Crystal record: Co2Zn2AlSn (Amm2)

Co2Zn2AlSn was derived from CoZnSn (Amm2) by making a 1 + 1 superlattice of Sn and Ge (100) planes (on the ordered crystal's own axes), then replacing Ge by Al.

How was it computed?
Structure relaxed by r2SCAN in the program VASP. Relaxed separately: PBEsol (VASP) and the machine-learned potential MACE-MPA-0.

Computing times, on virtual CPUs of a shared Intel Xeon server
Method | k-points | One run
r2SCAN (VASP) | 8×8×8 | 5.6 min on 2 CPUs
PBEsol (VASP) | 8×8×8 | 2.3 min on 1 CPU
r2SCAN-L (VASP) | 8×8×8 | 5 min on 2 CPUs
MACE-MPA-0 | n/a | under 1 s on 1 CPU
One run is the wall time to compute the 6-atom cell from scratch, at fixed geometry with those k-points, plus any analysis of its bands, orbitals and charges, which differs between methods.

The properties listed below are for a state with no moment on Co. The density of states is a broadened average over interpolated bands, and can be 20% or more from the value at the Fermi level itself.

Where are the atoms?
The crystal is orthorhombic (Amm2). Its primitive cell in fractional coordinates:
a, b, c = 4.253, 4.906, 4.906 Å; α, β, γ = 113.81°, 90°, 90°
Co 0 0.2496 0.2484
Co 0 0.7516 0.7504
Zn 0 0.7565 0.2435
Zn 0.5 0.9943 0.0057
Al 0 0.2443 0.7557
Sn 0.5 0.5079 0.4921

What is known of its stability?
At 0 K, MACE-MPA-0 finds no imaginary vibration in a supercell of 48 atoms.

What does the calculation predict?
Property | r2SCAN | PBEsol | MACE-MPA-0
Formation energy (eV/atom) | −0.075 | −0.169 | −0.142
Volume per atom (Å³) | 15.61 | 15.43 | 16.09
Bulk modulus (GPa) | n/a | n/a | 108
Density of states at E_F (states/eV per atom) | 0.47 | 0.53 | n/a

It has no band gap in r2SCAN, and the states at the Fermi level are mainly Co d.